Crystal record: NaSrBi (F-43m)

NaSrBi was derived from NaSrAs (F-43m) by replacing As by Bi.

How was it computed?
r2SCAN: meta-GGA DFT (VASP), gave the structure
PBEsol: plane-wave DFT (VASP), relaxed for itself

Computing times, on virtual CPUs of a shared Intel Xeon server
Method | k-points | One run
r2SCAN (VASP) | 7×7×7 | not given
PBEsol (VASP) | 7×7×7 | not given
MS2 (GPAW) | 7×7×7 | 98 s on 2 CPUs
TM (VASP) | 7×7×7 | not given
HSE06 (VASP) | 4×4×4 | not given
DD-PBE0 (VASP) | 4×4×4 | not given
RPA@r2SCAN (VASP) | n/a | not given
One run is the wall time to compute the 3-atom cell from scratch, at fixed geometry with those k-points, plus any analysis of its bands, orbitals and charges, which differs between methods. One run of DD-PBE0 (VASP) leaves out the run for its permittivity. The RPA's time for a cell covers about twenty starts of its program, on the primitive cell and several k-meshes, which count as one run.

Spin-orbit coupling is left out of the properties listed below, though the crystal holds Bi. For the thermal conductivity, force constants were fitted to randomly displaced supercells, with k-meshes of their own, for the phonons' Boltzmann equation with three-phonon, four-phonon and isotope scattering. The crystal is perfect, ordered and at its 0 K volume, and conduction and scattering by electrons are left out. With r2SCAN or PBEsol, half of about 90 measured crystals came within a fifth and nine in ten within a factor of 2, not counting the softest and most anharmonic, for which no value is given. Where no program gave Born charges under r2SCAN, PBEsol's were used, which in eleven tests changed a value by up to 4%. A learned potential lacks long-range dipole forces, and is typically 10 to 25% from DFT.

Where are the atoms?
The crystal is cubic (F-43m). Its primitive cell in POSCAR format:
NaSrBi
1.0
0 3.8764 3.8764
3.8764 0 3.8764
3.8764 3.8764 0
Na Bi Sr
1 1 1
Direct
0 0 0
0.75 0.75 0.75
0.5 0.5 0.5

What does the calculation predict?
Method | Band gap (eV) | Formation energy (eV/atom) | Volume per atom (Å³) | Mean lattice thermal conductivity at 300 K (W/(m K))
r2SCAN | 1.37 | −0.870 | 38.83 | 2.53
PBEsol | 0.90 | −0.687 | 37.89 | n/a

In r2SCAN the gap is indirect; the valence edge is mainly Bi p; the conduction edge is mainly Bi s and Na s.

What is known of its stability?
At 0 K, PBEsol finds no imaginary vibration at the zone centre. The RPA's numerical error is about 5 meV per atom in a crystal with a clear gap and 15 in one without, or at times three times that, so it doesn't resolve smaller differences. In RPA@r2SCAN (VASP), at the r2SCAN geometry, this crystal's formation energy from the elements is −0.840 eV/atom.